Magnetic moments of Li2CrSiO5 (Pmn21)

The starting structure is that of Na2TiSiO5 (P4/nmm), with Ti replaced by Cr, and Na replaced by Li.

VASP relaxed the atoms and the lattice in PBE+U, with PBE PAW potentials (Li_sv, O, Si, Cr_pv), a 520 eV cutoff, Gaussian smearing of 0.05 eV, U = 3.7 eV on Cr d and 4×4×5 k-points along the computed cell's own vectors. r2SCAN was run once at that geometry, with no U, from the same starting spins. Its potential for Cr has the 3p shell in the core. The spins are collinear and spin–orbit coupling is left out, so no moment has an orbital part. An atom's moment is the part within a sphere round it, so the atoms' moments needn't add up to the cell's. In a test, such moments on V to Ni lay typically 0.2 to 0.4 μB from measured ordered moments. In a test, a search of spin orders like the one below ended with antiparallel spins for three in four known antiferromagnets, and with parallel ones for seven in eight ferromagnets.

Computing times, on virtual CPUs of a shared Intel Xeon server
Method | k-points | Work | Runs | Total CPU time
PBE+U (VASP) | 4×4×5 | 1 cell of 18 atoms, relaxed | 18 | 5.5 h
r2SCAN (VASP) | 4×4×5 | 1 cell of 18 atoms, fixed geometry | 1 | 34 min
A total includes any relaxation, mostly from another method's geometry, and further runs for band edges, spin states, other properties or references, whose cells and meshes can differ.

The PBE+U formation energy is against the pure elements, each relaxed by the same method but with no U on Cr. It includes the fitted corrections of Wang et al. (2021) that the Materials Project uses: −0.687 eV for each O and −1.999 eV for each Cr. In a test on known compounds, such values lay typically 0.05 eV per atom from measured enthalpies, and over 0.18 in one case of ten. It doesn't show whether the crystal is stable against other compounds.

The crystal is orthorhombic (Pmn21). Its 18-atom cell in JSON:
{"lattice_angstrom": [[6.2816, 0.0, 0.0], [0.0, 6.5222, 0.0], [0.0, 0.0, 4.4814]], "species": ["Li", "Li", "Li", "Li", "O", "O", "O", "O", "O", "O", "O", "O", "O", "O", "Si", "Si", "Cr", "Cr"], "fractional": [[0.2584, 0.2415, 0.5112], [0.2584, 0.7551, 0.5112], [0.7584, 0.2551, 0.4849], [0.7584, 0.7415, 0.4849], [0.4889, 0.9983, 0.7227], [0.9889, 0.4983, 0.2734], [0.5001, 0.2948, 0.2037], [0.5001, 0.7018, 0.2037], [0.7899, 0.9983, 0.2299], [0.2076, 0.9983, 0.2333], [0.2899, 0.4983, 0.7662], [0.0001, 0.7948, 0.7925], [0.7076, 0.4983, 0.7628], [0.0001, 0.2018, 0.7925], [0.9995, 0.9983, 0.0058], [0.4995, 0.4983, 0.9904], [0.4981, 0.9983, 0.1022], [0.9981, 0.4983, 0.8939]]}

Spin moments in μB, in the same order of atoms:
PBE+U: 0.00 0.00 0.00 0.00 −0.10 −0.10 0.00 0.00 −0.02 −0.02 −0.02 0.00 −0.02 0.00 0.01 0.01 2.10 2.10
r2SCAN: 0.00 0.00 0.00 0.00 −0.08 −0.08 0.01 0.01 −0.02 −0.02 −0.02 0.01 −0.02 0.01 0.01 0.01 2.01 2.01

Property | Method and value
Net spin moment of the 18-atom cell | PBE+U gives 4.00 μB, r2SCAN gives 3.99 μB
Formation energy | PBE+U gives −2.566 eV/atom
Volume | PBE+U gives 10.20 Å³ per atom

In PBE+U the state given has parallel spins, and a gap at the computed k-points. Its spins started with sizes of 4 μB on Cr. The crystal was first relaxed from a start with parallel spins, and one other pattern of signs was then tried at that geometry. The first state was taken further. The other had antiparallel spins that cancel, and lay 21 meV per atom of Cr above it. An order that wasn't tried may lie lower. While the symmetry was kept, the lowest of these states had partly filled d levels and no gap. So it was relaxed again with no symmetry, which lets the d orbitals fill otherwise. That lowered it by 33 meV per atom, and gave the structure and values here. The orders weren't compared again. Any distortions of under 0.02 Å were then averaged out. The crystal started in the space group P4/nmm and ended in Pmn21. That change may belong to this one state at 0 K, and need not be seen in a sample.